Relaxed structures: PbRuN2

In PbRuN2, every Pb atom was replaced by Ca, Sn or Ba. Each began in the structure of PbRuN2, and the atoms and the lattice relaxed within its symmetry.

CaRuN2 (R3m), held on the lattice of PbRuN2, relaxed in rev-vdW-DF2 (VASP):
{"group": "R3m", "cell": {"a": 3.268, "c": 20.536}, "sites": [["Ca", "3a", 0, 0, 0.0091], ["N", "3a", 0, 0, 0.3975], ["N", "3a", 0, 0, 0.8543], ["Ru", "3a", 0, 0, 0.4891]]}
